Computed properties of LuHfNO2 (I212121)

LuHfNO2 was built from ScHfNO2 (I212121; itself made from LaTiNO2 by substitution) by replacing Sc by Lu.

Method
Structure relaxed by HSE06 in the program VASP. Also run on that structure: LAK (VASP). Relaxed separately: r2SCAN (VASP) and the machine-learned potential MACE-MPA-0.

Computing times, on virtual CPUs of a shared Intel Xeon server
Method | k-points | One run
HSE06 (VASP) | 3×3×3 | 15 min on 16 CPUs
r2SCAN (VASP) | 6×6×6 | 5.3 min on 2 CPUs
LAK (VASP) | 6×6×6 | 6.8 min on 2 CPUs
mTASK (VASP) | 6×6×6 | 38 min on 1 CPU
r2SCANh (VASP) | 4×4×4 | 33 min on 16 CPUs
MACE-MPA-0 | n/a | under 1 s on 1 CPU
One run is the wall time to compute the 10-atom cell from scratch, at fixed geometry with those k-points, plus any analysis of its bands, orbitals and charges, which differs between methods. Semilocal runs correct the energies, forces and stresses of HSE06 (VASP) for a coarse k-mesh, and a single run's time leaves them out.

A machine-learned potential finds that this structure, once disturbed, distorts and gains at least 13 meV per atom. The HSE06 k-mesh is coarse, which can put its gap about 0.05 eV off.

Structure
The crystal is orthorhombic, I212121 (No. 24), with a = 5.557 Å, b = 5.731 Å, c = 8.008 Å. Its sites are N 4c (0, 1/4, 0.418); O 4a (0.608, 0, 1/4), 4c (0, 1/4, 0.073); Lu 4a (0.208, 0, 1/4); Hf 4b (1/4, 0.516, 0). Lu has 2 N at 2.28 and 3 O at 2.22 to 2.32 Å; Hf has 2 N at 2.04 and 4 O at 2.14 to 2.15 Å.

Stability
At 0 K, PBEsol in the program VASP finds a vibration that is very soft or unstable.

Properties
Property | Method and value
Band gap (eV) | HSE06 gives 3.63, r2SCAN gives 2.90, LAK gives 3.12
Formation energy (eV/atom) | HSE06 gives −2.950, r2SCAN gives −3.115, MACE-MPA-0 gives −2.950
Volume per atom (Å³) | HSE06 gives 12.75, r2SCAN gives 12.74, MACE-MPA-0 gives 12.93
Bulk modulus (GPa) | MACE-MPA-0 gives 193
Harmonic-mean electron mass (m_e) | r2SCAN gives 0.513
Harmonic-mean hole mass (m_e) | r2SCAN gives 0.97
Highest TO phonon at Γ (cm⁻¹) | MACE-MPA-0 gives 816

In HSE06 the gap is indirect; the conduction edge is mainly Hf d.